Relaxed structures: La2CoMnO6

In La2CoMnO6, one Mn atom in 4 was replaced by Al, In or Re. All runs used one cell of 40 atoms, in which the atoms and the lattice relaxed.

Al substituting for Mn in La2CoMnO6 (R-3), 1 in 4, spin-polarized, relaxed in r2SCAN:
40
Lattice="-5.5144 3.174 -4.4011 5.5187 3.1756 -4.4053 0.0008 -6.3644 -4.4138" pbc="T T T"
O 2.432 -0.064 -9.964
O -1.178 2.132 -9.955
O -1.283 -2.088 -9.919
La 0.003 -0.011 -9.909
O -1.572 -3.742 -7.69
O 3.95 -3.733 -7.686
O -5.169 -1.558 -7.674
La -2.742 -1.576 -7.715
O 0.319 -1.552 -7.681
La 2.733 -1.604 -7.711
O -1.461 0.5 -7.73
O 4.054 0.46 -7.727
O 1.226 1.013 -7.68
La 0.033 3.146 -7.709
O -2.414 3.224 -7.68
O 1.284 5.236 -7.718
Al 0.005 -0.01 -6.617
O 2.425 -3.243 -5.553
O -1.215 -1.032 -5.554
O -0.308 1.532 -5.553
O 5.18 1.539 -5.56
O -1.273 -5.255 -5.516
La -0.022 -3.165 -5.525
O -4.043 -0.479 -5.507
O 1.472 -0.519 -5.503
La -2.723 1.585 -5.523
La 2.752 1.556 -5.518
O -3.939 3.714 -5.548
O 1.583 3.723 -5.543
Co -2.754 -1.597 -4.414
Co 2.763 -1.597 -4.416
Co 0.005 3.173 -4.41
O 1.189 -2.151 -3.278
O -2.421 0.044 -3.27
La 0.008 -0.009 -3.324
O 1.294 2.068 -3.314
Mn 0.003 -3.185 -2.214
Mn -2.754 1.585 -2.207
Mn 2.762 1.585 -2.209
Co 0.003 -0.002 -0.007

Al substituting for Mn in La2CoMnO6 (R-3), 1 in 4, spin-polarized, relaxed in PBEsol (doubtful):
40
Lattice="-5.4046 3.1184 -4.3347 5.4074 3.1211 -4.3363 -0.0009 -6.2354 -4.3325" pbc="T T T"
O -1.217 -2.111 -9.762
La 0.003 0.002 -9.772
O 2.44 0.011 -9.778
O -1.229 2.112 -9.781
O -1.488 -3.678 -7.602
O 3.918 -3.666 -7.582
O -5.123 -1.554 -7.583
O 0.24 -1.553 -7.582
La 2.689 -1.556 -7.588
La -2.688 -1.545 -7.587
O 3.945 0.542 -7.62
O -1.448 0.572 -7.598
O 1.239 0.972 -7.582
O -2.427 3.129 -7.604
La 0.014 3.101 -7.588
O 1.233 5.213 -7.599
Al 0.004 0 -6.508
O -1.226 -5.213 -5.418
La -0.006 -3.102 -5.429
O 2.434 -3.129 -5.413
O -1.231 -0.973 -5.435
O 1.455 -0.572 -5.419
O -3.938 -0.542 -5.397
La 2.695 1.545 -5.429
La -2.682 1.556 -5.429
O -0.232 1.552 -5.435
O 5.131 1.554 -5.434
O -3.91 3.666 -5.434
O 1.495 3.677 -5.415
Co -2.7 -1.561 -4.34
Co 2.706 -1.559 -4.341
Co 0.004 3.118 -4.342
O 1.225 2.111 -3.254
O 1.236 -2.113 -3.236
O -2.433 -0.012 -3.239
La 0.004 -0.002 -3.244
Mn 0.002 -3.12 -2.173
Mn -2.7 1.557 -2.174
Mn 2.706 1.558 -2.175
Co 0.003 -0.002 -0.007

In substituting for Mn in La2CoMnO6 (R-3), 1 in 4, spin-polarized, relaxed in PBEsol (doubtful):
{"group": "R-3", "cell": {"a": 10.94, "c": 13.126}, "sites": [["Co", "3a", 0, 0, 0], ["Co", "9e", 0, 0.5, 0], ["In", "3b", 0, 0, 0.5], ["La", "6c", 0, 0, 0.2513], ["La", "18f", 0.0111, 0.503, 0.7519], ["Mn", "9d", 0, 0.5, 0.5], ["O", "18f", 0.0081, 0.7824, 0.7422], ["O", "18f", 0.0093, 0.728, 0.2398], ["O", "18f", 0.0443, 0.8686, 0.411], ["O", "18f", 0.0709, 0.1685, 0.9167]]}

In substituting for Mn in La2CoMnO6 (R-3), 1 in 4, spin-polarized, relaxed in HSE06:
{"group": "R-3", "cell": {"a": 11.141, "c": 13.403}, "sites": [["Co", "3a", 0, 0, 0], ["Co", "9e", 0, 0.5, 0], ["In", "3b", 0, 0, 0.5], ["La", "6c", 0, 0, 0.2578], ["La", "18f", 0.0081, 0.5019, 0.7528], ["Mn", "9d", 0, 0.5, 0.5], ["O", "18f", 0.0029, 0.7185, 0.2313], ["O", "18f", 0.0215, 0.7955, 0.7436], ["O", "18f", 0.0363, 0.8664, 0.4108], ["O", "18f", 0.069, 0.1712, 0.9184]]}

Re substituting for Mn in La2CoMnO6 (R-3), 1 in 4, spin-polarized, relaxed in r2SCAN (doubtful):
{"group": "R-3", "cell": {"a": 11.084, "c": 13.341}, "sites": [["Co", "3a", 0, 0, 0], ["Co", "9e", 0, 0.5, 0], ["La", "6c", 0, 0, 0.2484], ["La", "18f", 0.0131, 0.5031, 0.7498], ["Mn", "9d", 0, 0.5, 0.5], ["O", "18f", 0.0034, 0.7221, 0.2385], ["O", "18f", 0.013, 0.7872, 0.7457], ["O", "18f", 0.0378, 0.8774, 0.4145], ["O", "18f", 0.0675, 0.1703, 0.9174], ["Re", "3b", 0, 0, 0.5]]}

Re substituting for Mn in La2CoMnO6 (R-3), 1 in 4, spin-polarized, relaxed in PBEsol (doubtful):
{"group": "R-3", "cell": {"a": 10.981, "c": 13.185}, "sites": [["Co", "3a", 0, 0, 0], ["Co", "9e", 0, 0.5, 0], ["La", "6c", 0, 0, 0.2473], ["La", "18f", 0.0144, 0.5034, 0.7503], ["Mn", "9d", 0, 0.5, 0.5], ["O", "18f", 0.0059, 0.7243, 0.2373], ["O", "18f", 0.0129, 0.7871, 0.7437], ["O", "18f", 0.0387, 0.878, 0.4163], ["O", "18f", 0.0712, 0.1706, 0.9169], ["Re", "3b", 0, 0, 0.5]]}
